Relaxed structures: In3Ga4AlSb8

One point defect at a time was put into In3Ga4AlSb8: Ga vacancy (site 1 of 4); Al-on-Ga antisite (site 3 of 4); Sb-on-In antisite (site 1 of 3). The perfect cell has 48 atoms. Its lattice was held, and the atoms relaxed.

A neutral Ga vacancy (site 1 of 4) in In3Ga4AlSb8 (Cm), 48-atom cell, spin-polarized, relaxed in r2SCAN:
47
Lattice="6.6808 3.8569 -0.0001 -0.0002 7.7142 0.0001 -2.2274 1.286 29.1437" pbc="T T T"
Sb 2.21 3.867 2.36
Sb -0.005 7.722 2.666
Sb 4.445 7.715 2.666
Ga 0.041 2.606 3.414
Ga 2.218 6.376 3.414
Ga 4.397 10.318 3.399
Sb 0.017 2.583 6.101
Sb 2.225 6.408 6.101
Sb 4.433 10.298 6.089
In -0.012 5.15 7.177
In 4.463 5.146 7.177
In 2.229 8.99 7.178
Sb -0.006 5.146 10.032
Sb 4.459 5.145 10.032
Sb 2.227 8.994 10.032
Ga 2.228 3.856 10.878
Ga 0.001 7.714 10.894
Ga 4.455 7.713 10.894
Sb 2.228 3.857 13.551
Sb 0.001 7.714 13.562
Sb 4.455 7.713 13.562
In 0.004 2.572 14.636
In 2.228 6.424 14.636
In 4.453 10.286 14.635
Sb 0.002 2.572 17.482
Sb 2.228 6.427 17.482
Sb 4.455 10.285 17.481
Ga 0.002 5.142 18.35
Ga 4.456 5.141 18.342
Ga 2.229 8.999 18.342
Sb 0.004 5.141 21.03
Sb 4.458 5.141 21.02
Sb 2.23 8.998 21.02
Al 2.236 3.852 21.892
Al 0.004 7.717 21.891
Al 4.454 7.709 21.891
Sb 2.229 3.856 24.568
Sb 0.012 7.704 24.565
Sb 4.469 7.709 24.565
In 0.009 2.566 25.687
In 2.236 6.424 25.687
In 4.47 10.276 25.676
Sb 0.015 2.717 28.509
Sb 2.108 6.343 28.509
Sb -2.166 6.394 28.505
Ga -2.218 1.32 29.125
Ga 2.202 8.975 29.125

A neutral Ga vacancy (site 1 of 4) in In3Ga4AlSb8 (Cm), 48-atom cell, spin-polarized, relaxed in PBEsol:
47
Lattice="6.6564 3.8434 0.0003 0.0003 7.6863 -0.0003 -2.2168 1.2799 28.9766" pbc="T T T"
Sb 2.216 3.845 2.21
Sb -0.003 7.689 2.63
Sb 4.434 7.688 2.63
Ga 0.061 2.602 3.334
Ga 2.215 6.333 3.334
Ga 4.371 10.287 3.333
Sb 0.025 2.574 6.017
Sb 2.221 6.378 6.017
Sb 4.418 10.26 6.016
In -0.01 5.13 7.119
In 4.453 5.13 7.118
In 2.222 8.952 7.117
Sb -0.005 5.127 9.958
Sb 4.444 5.128 9.957
Sb 2.219 8.96 9.956
Ga 2.221 3.842 10.789
Ga 0.002 7.686 10.808
Ga 4.439 7.686 10.808
Sb 2.22 3.842 13.459
Sb 0.002 7.686 13.473
Sb 4.439 7.685 13.473
In 0.005 2.563 14.558
In 2.221 6.4 14.558
In 4.438 10.248 14.558
Sb 0.001 2.564 17.388
Sb 2.218 6.404 17.388
Sb 4.439 10.248 17.388
Ga 4.439 5.123 18.24
Ga 2.221 8.967 18.24
Ga 0.002 5.123 18.253
Sb 0.001 5.124 20.932
Sb 4.439 5.124 20.915
Sb 2.22 8.967 20.915
Al 2.226 3.839 21.793
Al 0.002 7.693 21.794
Al 4.433 7.682 21.794
Sb 2.226 3.839 24.465
Sb 0.002 7.691 24.465
Sb 4.434 7.682 24.466
In 0.003 2.576 25.612
In 2.208 6.396 25.612
In 4.454 10.239 25.614
Sb 0.003 2.77 28.427
Sb -2.038 6.301 28.429
Sb 2.041 6.299 28.427
Ga 4.44 5.125 28.912
Ga 2.22 8.966 28.911

A neutral Al-on-Ga antisite (site 3 of 4) in In3Ga4AlSb8 (Cm), 48-atom cell, relaxed in r2SCAN:
48
Lattice="6.6808 3.8569 -0.0001 -0.0002 7.7142 0.0001 -2.2274 1.286 29.1437" pbc="T T T"
Ga 2.227 3.857 0.053
Ga 0 7.714 0.054
Ga 4.454 7.714 0.054
Sb 2.227 3.857 2.711
Sb 0 7.714 2.712
Sb 4.454 7.714 2.712
Ga 0.001 2.572 3.55
Ga 2.227 6.428 3.55
Ga 4.453 10.286 3.55
Sb 0.002 2.573 6.199
Sb 2.227 6.426 6.199
Sb 4.452 10.287 6.199
In -0.003 5.145 7.252
In 4.458 5.145 7.252
In 2.227 8.996 7.252
Sb -0.01 5.148 10.082
Sb 4.462 5.148 10.082
Sb 2.226 8.99 10.082
Al 2.227 3.857 10.92
Ga 0 7.714 10.921
Ga 4.453 7.714 10.921
Sb 2.227 3.857 13.578
Sb 0 7.714 13.573
Sb 4.454 7.714 13.573
In -0.001 2.571 14.63
In 2.227 6.429 14.63
In 4.455 10.285 14.63
Sb -0.001 2.571 17.457
Sb 2.226 6.43 17.457
Sb 4.454 10.285 17.457
Ga 0 5.143 18.3
Ga 4.453 5.143 18.3
Ga 2.226 9 18.3
Sb -0.001 5.143 20.965
Sb 4.453 5.143 20.965
Sb 2.226 9 20.965
Al 2.226 3.857 21.809
Al -0.001 7.715 21.808
Al 4.453 7.714 21.808
Sb 2.227 3.857 24.471
Sb 0 7.714 24.471
Sb 4.454 7.714 24.471
In 0 2.571 25.531
In 2.227 6.429 25.531
In 4.454 10.286 25.531
Sb -0.001 2.572 28.358
Sb 2.226 6.429 28.358
Sb 4.453 10.286 28.358

A neutral Al-on-Ga antisite (site 3 of 4) in In3Ga4AlSb8 (Cm), 48-atom cell, relaxed in PBEsol:
48
Lattice="6.6564 3.8434 0.0003 0.0003 7.6863 -0.0003 -2.2168 1.2799 28.9766" pbc="T T T"
Ga 2.219 3.843 0.044
Ga 0 7.686 0.045
Ga 4.438 7.686 0.046
Sb 2.219 3.843 2.691
Sb 0 7.686 2.693
Sb 4.438 7.686 2.693
Ga 0.001 2.562 3.517
Ga 2.219 6.404 3.517
Ga 4.438 10.249 3.517
Sb 0.003 2.563 6.16
Sb 2.22 6.402 6.16
Sb 4.436 10.249 6.16
In -0.002 5.126 7.216
In 4.442 5.126 7.216
In 2.22 8.963 7.216
Sb -0.011 5.131 10.027
Sb 4.45 5.131 10.027
Sb 2.219 8.954 10.027
Al 2.219 3.843 10.854
Ga 0.001 7.686 10.858
Ga 4.438 7.686 10.858
Sb 2.22 3.843 13.504
Sb 0.001 7.686 13.497
Sb 4.439 7.686 13.498
In 0 2.561 14.556
In 2.22 6.406 14.556
In 4.44 10.247 14.556
Sb 0 2.561 17.362
Sb 2.22 6.406 17.362
Sb 4.439 10.248 17.362
Ga 0.002 5.123 18.188
Ga 4.438 5.124 18.188
Ga 2.22 8.967 18.188
Sb 0.001 5.124 20.845
Sb 4.438 5.124 20.845
Sb 2.22 8.967 20.845
Al 2.22 3.843 21.682
Al 0.001 7.686 21.681
Al 4.439 7.686 21.681
Sb 2.221 3.842 24.337
Sb 0.002 7.685 24.336
Sb 4.44 7.685 24.336
In 0.002 2.561 25.39
In 2.221 6.404 25.39
In 4.44 10.247 25.39
Sb 0.002 2.561 28.199
Sb 2.221 6.404 28.199
Sb 4.439 10.248 28.199

A neutral Sb-on-In antisite (site 1 of 3) in In3Ga4AlSb8 (Cm), 48-atom cell, spin-polarized, relaxed in r2SCAN:
48
Lattice="6.6808 3.8569 -0.0001 -0.0002 7.7142 0.0001 -2.2274 1.286 29.1437" pbc="T T T"
Sb 2.223 3.859 2.658
Sb -0.003 7.717 2.66
Sb 4.45 7.716 2.659
Ga -0.003 2.578 3.425
Ga 2.219 6.428 3.425
Ga 4.453 10.286 3.421
Sb -0.002 2.527 6.102
Sb 2.265 6.452 6.102
Sb 4.409 10.311 6.095
Sb -0.005 5.145 7.279
In 4.452 5.142 7.304
In 2.226 9.002 7.304
Sb 4.458 5.14 10.133
Sb 2.231 8.998 10.133
Sb 0.008 5.138 10.343
Ga 2.255 3.841 10.997
Ga 0.004 7.735 10.993
Ga 4.438 7.7 10.993
Sb 2.243 3.847 13.636
Sb 0.002 7.729 13.633
Sb 4.442 7.705 13.633
In 0.002 2.583 14.687
In 2.218 6.421 14.687
In 4.467 10.278 14.687
Sb 0.001 2.576 17.502
Sb 2.224 6.425 17.502
Sb 4.459 10.282 17.503
Ga 0.001 5.142 18.319
Ga 4.455 5.142 18.304
Ga 2.228 8.999 18.304
Sb 0 5.143 20.981
Sb 4.454 5.142 20.97
Sb 2.227 9 20.97
Al 2.227 3.857 21.8
Al 0 7.716 21.8
Al 4.452 7.713 21.8
Sb 2.225 3.858 24.46
Sb 0.001 7.716 24.46
Sb 4.453 7.712 24.46
In -0.001 2.572 25.507
In 2.226 6.429 25.507
In 4.453 10.286 25.5
Sb -0.003 2.573 28.331
Sb 2.224 6.43 28.331
Sb 4.45 10.288 28.324
Ga -0.007 5.147 29.132
Ga 4.451 5.142 29.133
Ga 2.225 9.003 29.133

A neutral Sb-on-In antisite (site 1 of 3) in In3Ga4AlSb8 (Cm), 48-atom cell, spin-polarized, relaxed in PBEsol:
48
Lattice="6.6564 3.8434 0.0003 0.0003 7.6863 -0.0003 -2.2168 1.2799 28.9766" pbc="T T T"
Sb 2.221 3.842 2.652
Sb -0.001 7.691 2.651
Sb 4.433 7.685 2.652
Ga -0.001 2.572 3.409
Ga 2.21 6.401 3.409
Ga 4.444 10.245 3.407
Sb -0.001 2.508 6.074
Sb 2.266 6.434 6.074
Sb 4.393 10.274 6.071
Sb 0.002 5.123 7.244
In 4.435 5.122 7.273
In 2.219 8.971 7.272
Sb 4.44 5.123 10.081
Sb 2.222 8.967 10.081
Sb 0.007 5.12 10.255
Ga 2.246 3.828 10.927
Ga 0.003 7.709 10.922
Ga 4.42 7.673 10.922
Sb 2.227 3.838 13.555
Sb 0.002 7.693 13.551
Sb 4.432 7.682 13.551
In 0.001 2.567 14.602
In 2.215 6.402 14.602
In 4.445 10.244 14.604
Sb 0.001 2.565 17.403
Sb 2.217 6.403 17.403
Sb 4.442 10.246 17.405
Ga 0.001 5.123 18.2
Ga 4.439 5.124 18.189
Ga 2.22 8.967 18.189
Sb 4.438 5.123 20.846
Sb 2.22 8.968 20.846
Sb 0.001 5.124 20.855
Al 2.22 3.842 21.668
Al 0.002 7.687 21.668
Al 4.437 7.685 21.668
Sb 2.22 3.842 24.322
Sb 0.004 7.686 24.321
Sb 4.44 7.683 24.322
In 0.003 2.561 25.361
In 2.222 6.404 25.361
In 4.44 10.247 25.357
Sb 0.001 2.562 28.172
Sb 2.22 6.405 28.172
Sb 4.438 10.249 28.168
Ga -0.001 5.125 28.966
Ga 4.438 5.123 28.966
Ga 2.221 8.968 28.966
